Relaxed structures: RuPd2NiGe2

Films of RuPd2NiGe2 with (001) faces were cut to different thicknesses. Each has the bulk's composition, and bare surfaces. The in-plane lattice was held at the bulk's, and all atoms relaxed.

The (001) surface of RuPd2NiGe2 (P-4m2), 6.5 Å film, relaxed in PBE (GPAW):
6
Lattice="3.6971 0 0 0 3.6971 0 0 0 17.8158" pbc="T T F"
Pd 1.849 0 6.747
Ge 0 1.849 7.21
Ru 0 0 8.908
Ni 1.849 1.849 8.908
Ge 1.849 0 10.606
Pd 0 1.849 11.069

The (001) surface of RuPd2NiGe2 (P-4m2), 13.0 Å film, relaxed in PBE (GPAW):
12
Lattice="3.6971 0 0 0 3.6971 0 0 0 24.3046" pbc="T T F"
Pd 1.849 0 6.747
Ge 0 1.849 7.223
Ru 0 0 8.909
Ni 1.849 1.849 8.912
Ge 1.849 0 10.524
Pd 0 1.849 11.317
Pd 1.849 0 12.987
Ge 0 1.849 13.781
Ru 0 0 15.396
Ni 1.849 1.849 15.392
Ge 1.849 0 17.081
Pd 0 1.849 17.557

The (001) surface of RuPd2NiGe2 (P-4m2), 19.5 Å film, relaxed in PBE (GPAW):
18
Lattice="3.6971 0 0 0 3.6971 0 0 0 30.7934" pbc="T T F"
Pd 1.849 0 6.753
Ge 0 1.849 7.233
Ru 0 0 8.915
Ni 1.849 1.849 8.921
Ge 1.849 0 10.53
Pd 0 1.849 11.324
Pd 1.849 0 12.993
Ge 0 1.849 13.795
Ru 0 0 15.397
Ni 1.849 1.849 15.397
Ge 1.849 0 16.998
Pd 0 1.849 17.801
Pd 1.849 0 19.47
Ge 0 1.849 20.263
Ru 0 0 21.878
Ni 1.849 1.849 21.873
Ge 1.849 0 23.561
Pd 0 1.849 24.04
